Cs3AuI2 (I4/mmm)

This crystal was derived from Rb3AuI2 (I4/mmm) by replacing Rb by Cs.

Method
Structure relaxed by r2SCAN in our DFT code. Relaxed separately: the hybrid HSE06 (our DFT code), PBEsol (VASP) and the hybrid HISS+SOC (our DFT code).

Computing times, on virtual CPUs of a shared AMD EPYC server
Method | k-points | One run
r2SCAN (our DFT code) | 5×5×5 | 52 s on 1 CPU
PBEsol (VASP) | 5×5×5 | not given
r2SCAN+D3(BJ) (our DFT code) | 5×5×5 | 32 s on 1 CPU
r2SCAN-L (VASP) | 5×5×5 | not given
HSE06 (our DFT code) | 3×3×3 | 30 s on 2 CPUs
HISS+SOC (our DFT code) | 3×3×3 | 2.5 min on 4 CPUs
One run is the wall time to compute the 6-atom cell from scratch, at fixed geometry with those k-points, plus any analysis of its bands, orbitals and charges, which differs between methods. Semilocal runs correct the energies, forces and stresses of HSE06 (our DFT code) and HISS+SOC (our DFT code) for a coarse k-mesh, and a single run's time leaves them out.

The formation energy's elemental references include the I2 molecule. HISS is a doubly range-separated hybrid on PBE, with exact exchange only at middle range. The HSE06 k-mesh is coarse, which can put its gap about 0.05 eV off.

Properties
Band gap (eV): r2SCAN gives 3.20, HSE06 gives 3.39, PBEsol gives 2.85, HISS+SOC gives 3.35
Formation energy (eV/atom): r2SCAN gives −1.358, HSE06 gives −1.255, PBEsol gives −1.161
Volume per atom (Å³): r2SCAN gives 55.91, HSE06 gives 57.54, PBEsol gives 52.86, HISS+SOC gives 56.35
Bulk modulus (GPa): HSE06 gives 8, PBEsol gives 10, HISS+SOC gives 9
Harmonic-mean electron mass (m_e): r2SCAN gives 0.578, HSE06 gives 0.554, PBEsol gives 0.540, HISS+SOC gives 0.546
Harmonic-mean hole mass (m_e): r2SCAN gives 1.39, HSE06 gives 1.32, PBEsol gives 1.12, HISS+SOC gives 1.23

In r2SCAN the gap is direct; the valence edge is mainly Au s; the conduction edge is mainly Cs s. LDA in our DFT code disagrees on the volume per atom, giving 48.57 Å³.

Stability
At 0 K, r2SCAN finds a vibration that is very soft or unstable, though local-orbital rev-vdW-DF2 in the program CP2K finds no imaginary vibration at the zone centre.

Structure
The crystal is tetragonal (I4/mmm). Its primitive cell in extended XYZ format, in Å:
6
Lattice="0 -5.4177 0 -5.4177 0 0 2.7088 -2.7088 -11.43" pbc="T T T"
Cs 0 0 0
Cs -2.709 -2.709 -3.695
Cs 0 -5.418 -7.735
I -2.709 -2.709 -7.598
I 0 -5.418 -3.832
Au -2.709 -2.709 0